Relaxed structures: ScTi3N4

In ScTi3N4, every N atom was replaced by C or O. Each began in the structure of ScTi3N4, and the atoms and the lattice relaxed within its symmetry.

ScTi3C4 (Cmmm), held on the lattice of ScTi3N4, relaxed in PBEsol (Quantum ESPRESSO):
{"group": "Cmmm", "cell": {"a": 6.033, "b": 8.522, "c": 3.01}, "sites": [["C", "4h", 0.2391, 0, 0.5], ["C", "4i", 0, 0.2452, 0], ["Sc", "2b", 0, 0.5, 0], ["Ti", "2a", 0, 0, 0], ["Ti", "4f", 0.25, 0.25, 0.5]]}
